Relaxed structures: SiGe

Biaxial strain was applied to SiGe in the (11-20) plane. Positive strain is tensile. Indices refer to the conventional cell of the ordered crystal (P3m1). On the cubic axes of the simpler crystal in which Si and Ge aren't told apart, (11-20) is of the type {110}. The atoms and the rest of the lattice relaxed, so that the only stress is the imposed one.

SiGe (P3m1), -3% biaxial strain in the (11-20) plane, relaxed in PBEsol (GPAW):
{"group": "Cm", "cell": {"a": 6.607, "b": 4.013, "c": 18.632, "beta": 90.0}, "sites": [["Ge", "2a", 0.0029, 0, 0.2496], ["Ge", "2a", 0.0032, 0, 0.7498], ["Ge", "2a", 0.1633, 0.5, 0.2933], ["Ge", "2a", 0.1707, 0.5, 0.4225], ["Ge", "2a", 0.3291, 0, 0.9535], ["Ge", "2a", 0.3365, 0, 0.0831], ["Si", "2a", 0.164, 0.5, 0.7898], ["Si", "2a", 0.1681, 0.5, 0.9135], ["Si", "2a", 0.3315, 0, 0.4624], ["Si", "2a", 0.3362, 0, 0.5865], ["Si", "2a", 0.4971, 0.5, 0.6228], ["Si", "2a", 0.4976, 0.5, 0.1232]]}

SiGe (P3m1), -1.5% biaxial strain in the (11-20) plane, relaxed in PBEsol (GPAW):
{"group": "Cm", "cell": {"a": 6.709, "b": 3.966, "c": 18.92, "beta": 90.0}, "sites": [["Ge", "2a", 0.001, 0, 0.2492], ["Ge", "2a", 0.0014, 0, 0.7496], ["Ge", "2a", 0.1652, 0.5, 0.2932], ["Ge", "2a", 0.1684, 0.5, 0.4215], ["Ge", "2a", 0.3315, 0, 0.9542], ["Ge", "2a", 0.3347, 0, 0.083], ["Si", "2a", 0.1658, 0.5, 0.7907], ["Si", "2a", 0.1671, 0.5, 0.9134], ["Si", "2a", 0.3328, 0, 0.4624], ["Si", "2a", 0.3342, 0, 0.5855], ["Si", "2a", 0.4988, 0.5, 0.6236], ["Si", "2a", 0.4991, 0.5, 0.1237]]}

SiGe (P3m1), +1.5% biaxial strain in the (11-20) plane, relaxed in PBEsol (GPAW):
{"group": "Cm", "cell": {"a": 6.914, "b": 3.907, "c": 19.497, "beta": 90.0}, "sites": [["Ge", "2a", 0.0009, 0, 0.7513], ["Ge", "2a", 0.001, 0, 0.2509], ["Ge", "2a", 0.1654, 0.5, 0.0454], ["Ge", "2a", 0.1676, 0.5, 0.9176], ["Ge", "2a", 0.3323, 0, 0.7063], ["Ge", "2a", 0.3345, 0, 0.5789], ["Si", "2a", 0.1661, 0.5, 0.537], ["Si", "2a", 0.1674, 0.5, 0.4151], ["Si", "2a", 0.3326, 0, 0.2088], ["Si", "2a", 0.3338, 0, 0.0873], ["Si", "2a", 0.4992, 0.5, 0.3758], ["Si", "2a", 0.4992, 0.5, 0.8758]]}

SiGe (P3m1), +3% biaxial strain in the (11-20) plane, relaxed in PBEsol (GPAW):
{"group": "Cm", "cell": {"a": 7.016, "b": 3.884, "c": 19.785, "beta": 90.0}, "sites": [["Ge", "2a", 0.0017, 0, 0.7514], ["Ge", "2a", 0.0018, 0, 0.2511], ["Ge", "2a", 0.1645, 0.5, 0.0453], ["Ge", "2a", 0.1683, 0.5, 0.9178], ["Ge", "2a", 0.3315, 0, 0.7061], ["Ge", "2a", 0.3353, 0, 0.579], ["Si", "2a", 0.1655, 0.5, 0.5367], ["Si", "2a", 0.1679, 0.5, 0.4153], ["Si", "2a", 0.332, 0, 0.2086], ["Si", "2a", 0.3344, 0, 0.0876], ["Si", "2a", 0.4986, 0.5, 0.8756], ["Si", "2a", 0.4986, 0.5, 0.3756]]}

SiGe (P3m1), +3% biaxial strain in the (11-20) plane, other dimensions held, relaxed in PBEsol (GPAW):
{"group": "Cm", "cell": {"a": 7.016, "b": 3.933, "c": 19.785, "beta": 90.0}, "sites": [["Ge", "2a", 0.0011, 0, 0.7513], ["Ge", "2a", 0.0012, 0, 0.2509], ["Ge", "2a", 0.1652, 0.5, 0.0455], ["Ge", "2a", 0.1678, 0.5, 0.9176], ["Ge", "2a", 0.3321, 0, 0.7063], ["Ge", "2a", 0.3347, 0, 0.5789], ["Si", "2a", 0.1659, 0.5, 0.5368], ["Si", "2a", 0.1675, 0.5, 0.4152], ["Si", "2a", 0.3324, 0, 0.2087], ["Si", "2a", 0.334, 0, 0.0875], ["Si", "2a", 0.4991, 0.5, 0.3757], ["Si", "2a", 0.4991, 0.5, 0.8757]]}
